Relaxed structures: K2Hg3Ge2S8

The amount of Cl in K2Hg3Ge2S8 was varied, by putting it in place of one S atom (site 4 of 4) in cells of 30 and 15 atoms. In each cell the atoms and the lattice relaxed.

K2Hg3Ge2S8 (C2), relaxed in PBEsol (Quantum ESPRESSO):
{"group": "C2", "cell": {"a": 9.643, "b": 8.315, "c": 9.652, "beta": 94.33}, "sites": [["Ge", "4c", 0.2339, 0.3375, 0.2701], ["Hg", "2a", 0, 0.481, 0], ["Hg", "2b", 0, 0.1599, 0.5], ["Hg", "2b", 0, 0.6407, 0.5], ["K", "4c", 0.2202, 0.8445, 0.2335], ["S", "4c", 0.0373, 0.1943, 0.2555], ["S", "4c", 0.0775, 0.6823, 0.7421], ["S", "4c", 0.2375, 0.4845, 0.0742], ["S", "4c", 0.2494, 0.984, 0.5419]]}

Cl substituting for S (site 4 of 4) in K2Hg3Ge2S8 (C2), 6.25% Cl, relaxed in PBEsol (Quantum ESPRESSO):
30
Lattice="-0.0112 8.2491 -0.0033 9.826 -0.0129 -0.0593 -4.1063 -4.1157 -9.6179" pbc="T T T"
Hg 5.73 -0.069 -9.612
S 3.039 4.113 -8.968
S -1.831 -0.115 -8.891
K 2.728 -1.17 -7.541
K -2.145 2.816 -7.289
S 5.959 -2.572 -7.22
S 4.727 1.522 -7.249
S 1.006 1.678 -7.239
S -0.18 -2.674 -7.131
Ge 2.925 2.811 -7.12
Ge -1.995 -1.357 -7.019
S 2.968 4.017 -5.273
S -1.933 -0.133 -5.194
Hg 5.279 0.524 -4.927
Hg 0.406 1.149 -4.878
Hg 0.68 5.447 -4.905
Hg 5.061 5.748 -4.936
S 2.686 -0.194 -4.434
Cl 7.655 3.985 -4.298
Ge 2.773 6.888 -2.55
S 5.885 1.456 -2.539
S -0.179 1.634 -2.473
Ge 7.708 2.65 -2.467
S 0.947 5.594 -2.502
S 4.68 5.737 -2.484
K 2.958 2.832 -2.303
K 7.85 7.016 -2.264
S 7.601 4.102 -0.767
S 2.637 -0.104 -0.702
Hg 4.902 8.139 -0.062

Cl substituting for S (site 4 of 4) in K2Hg3Ge2S8 (C2), 12.5% Cl, relaxed in PBEsol (Quantum ESPRESSO):
15
Lattice="4.9889 -3.9356 0.2503 5.0356 3.9858 0.2182 -0.2904 -0.0443 9.7723" pbc="T T T"
Hg 5.029 0.127 0.282
S 7.278 -0.092 0.977
K 2.283 -1.278 2.403
S 4.037 1.478 2.646
S 5.335 -2.585 2.746
Ge 7.145 -1.278 2.895
S 7.063 -0.009 4.711
Hg 4.576 -3.164 4.994
Hg 5.057 1.814 5.035
Cl 2.728 -0.118 5.717
S 4.392 -2.718 7.425
Ge 2.584 -1.471 7.544
S 5.684 1.512 7.603
K 7.405 -1.298 7.713
S 2.502 -0.074 9.265
